Relaxed structures: ScZrRu2

In ScZrRu2, a fraction x of the Zr atoms was replaced by Hf. Every composition used one cell of 12 atoms with 3 of these sites, and the atoms and the lattice relaxed.

ScZrRu2 (I4/mmm), relaxed in r2SCAN (our DFT code):
{"group": "I4/mmm", "cell": {"a": 4.561, "c": 6.442}, "sites": [["Ru", "4d", 0, 0.5, 0.25], ["Sc", "2a", 0, 0, 0], ["Zr", "2b", 0, 0, 0.5]]}

ScZrRu2 (started in I4/mmm), relaxed in PBEsol (our DFT code):
{"group": "Immm", "cell": {"a": 4.522, "b": 4.525, "c": 6.39}, "sites": [["Ru", "4j", 0, 0.5, 0.25], ["Sc", "2a", 0, 0, 0], ["Zr", "2c", 0, 0, 0.5]]}

ScZrRu2 (I4/mmm), relaxed in vdW-DF2 (VASP):
{"group": "I4/mmm", "cell": {"a": 4.676, "c": 6.604}, "sites": [["Ru", "4d", 0, 0.5, 0.25], ["Sc", "2a", 0, 0, 0], ["Zr", "2b", 0, 0, 0.5]]}

ScZrRu2 (I4/mmm), relaxed in r2SCAN+rVV10 (our DFT code):
{"group": "I4/mmm", "cell": {"a": 4.547, "c": 6.422}, "sites": [["Ru", "4d", 0, 0.5, 0.25], ["Sc", "2a", 0, 0, 0], ["Zr", "2b", 0, 0, 0.5]]}

ScZrRu2 (started in I4/mmm), relaxed in HSE06 (our DFT code):
{"group": "Immm", "cell": {"a": 4.545, "b": 4.548, "c": 6.422}, "sites": [["Ru", "4j", 0, 0.5, 0.25], ["Sc", "2a", 0, 0, 0], ["Zr", "2c", 0, 0, 0.5]]}

Sc3HfZr2Ru6 (Immm), relaxed in PBEsol (our DFT code):
{"group": "Immm", "cell": {"a": 4.517, "b": 6.381, "c": 13.555}, "sites": [["Hf", "2d", 0, 0.5, 0], ["Ru", "4h", 0, 0.2495, 0.5], ["Ru", "8l", 0, 0.2503, 0.1665], ["Sc", "2a", 0, 0, 0], ["Sc", "4i", 0, 0, 0.3342], ["Zr", "4j", 0, 0.5, 0.3332]]}

Sc3HfZr2Ru6 (Immm), relaxed in vdW-DF2 (VASP):
{"group": "Immm", "cell": {"a": 4.668, "b": 6.592, "c": 14.002}, "sites": [["Hf", "2d", 0, 0.5, 0], ["Ru", "4h", 0, 0.249, 0.5], ["Ru", "8l", 0, 0.2506, 0.1663], ["Sc", "2a", 0, 0, 0], ["Sc", "4i", 0, 0, 0.3342], ["Zr", "4j", 0, 0.5, 0.3332]]}

Sc3HfZr2Ru6 (Immm), relaxed in r2SCAN+rVV10 (our DFT code):
{"group": "Immm", "cell": {"a": 4.539, "b": 6.41, "c": 13.617}, "sites": [["Hf", "2d", 0, 0.5, 0], ["Ru", "4h", 0, 0.2493, 0.5], ["Ru", "8l", 0, 0.2504, 0.1664], ["Sc", "2a", 0, 0, 0], ["Sc", "4i", 0, 0, 0.3343], ["Zr", "4j", 0, 0.5, 0.3332]]}

Sc3HfZr2Ru6 (Immm), relaxed in HSE06 (our DFT code):
{"group": "Immm", "cell": {"a": 4.543, "b": 6.415, "c": 13.622}, "sites": [["Hf", "2d", 0, 0.5, 0], ["Ru", "4h", 0, 0.2498, 0.5], ["Ru", "8l", 0, 0.2502, 0.1666], ["Sc", "2a", 0, 0, 0], ["Sc", "4i", 0, 0, 0.3341], ["Zr", "4j", 0, 0.5, 0.3332]]}

Sc3Hf2ZrRu6 (Immm), relaxed in PBEsol (our DFT code):
{"group": "Immm", "cell": {"a": 4.511, "b": 6.371, "c": 13.536}, "sites": [["Hf", "4j", 0, 0.5, 0.3335], ["Ru", "4h", 0, 0.2505, 0.5], ["Ru", "8l", 0, 0.2498, 0.1668], ["Sc", "2a", 0, 0, 0], ["Sc", "4i", 0, 0, 0.3325], ["Zr", "2d", 0, 0.5, 0]]}

Sc3Hf2ZrRu6 (Immm), relaxed in vdW-DF2 (VASP):
{"group": "Immm", "cell": {"a": 4.66, "b": 6.58, "c": 13.977}, "sites": [["Hf", "4j", 0, 0.5, 0.3335], ["Ru", "4h", 0, 0.251, 0.5], ["Ru", "8l", 0, 0.2496, 0.167], ["Sc", "2a", 0, 0, 0], ["Sc", "4i", 0, 0, 0.3325], ["Zr", "2d", 0, 0.5, 0]]}

Sc3Hf2ZrRu6 (Immm), relaxed in r2SCAN+rVV10 (our DFT code):
{"group": "Immm", "cell": {"a": 4.532, "b": 6.398, "c": 13.592}, "sites": [["Hf", "4j", 0, 0.5, 0.3335], ["Ru", "4h", 0, 0.2508, 0.5], ["Ru", "8l", 0, 0.2497, 0.1669], ["Sc", "2a", 0, 0, 0], ["Sc", "4i", 0, 0, 0.3324], ["Zr", "2d", 0, 0.5, 0]]}

ScHfRu2 (Immm), relaxed in r2SCAN (our DFT code):
{"group": "Immm", "cell": {"a": 4.537, "b": 4.539, "c": 6.408}, "sites": [["Hf", "2c", 0, 0, 0.5], ["Ru", "4j", 0, 0.5, 0.25], ["Sc", "2a", 0, 0, 0]]}

ScHfRu2 (started in Immm), relaxed in PBEsol (our DFT code):
{"group": "I4/mmm", "cell": {"a": 4.506, "c": 6.362}, "sites": [["Hf", "2b", 0, 0, 0.5], ["Ru", "4d", 0, 0.5, 0.25], ["Sc", "2a", 0, 0, 0]]}

ScHfRu2 (Immm), relaxed in vdW-DF2 (VASP):
{"group": "Immm", "cell": {"a": 4.651, "b": 4.652, "c": 6.568}, "sites": [["Hf", "2c", 0, 0, 0.5], ["Ru", "4j", 0, 0.5, 0.25], ["Sc", "2a", 0, 0, 0]]}

ScHfRu2 (Immm), relaxed in r2SCAN+rVV10 (our DFT code):
{"group": "Immm", "cell": {"a": 4.522, "b": 4.525, "c": 6.387}, "sites": [["Hf", "2c", 0, 0, 0.5], ["Ru", "4j", 0, 0.5, 0.25], ["Sc", "2a", 0, 0, 0]]}

ScHfRu2 (Immm), relaxed in HSE06 (our DFT code):
{"group": "Immm", "cell": {"a": 4.531, "b": 4.534, "c": 6.4}, "sites": [["Hf", "2c", 0, 0, 0.5], ["Ru", "4j", 0, 0.5, 0.25], ["Sc", "2a", 0, 0, 0]]}
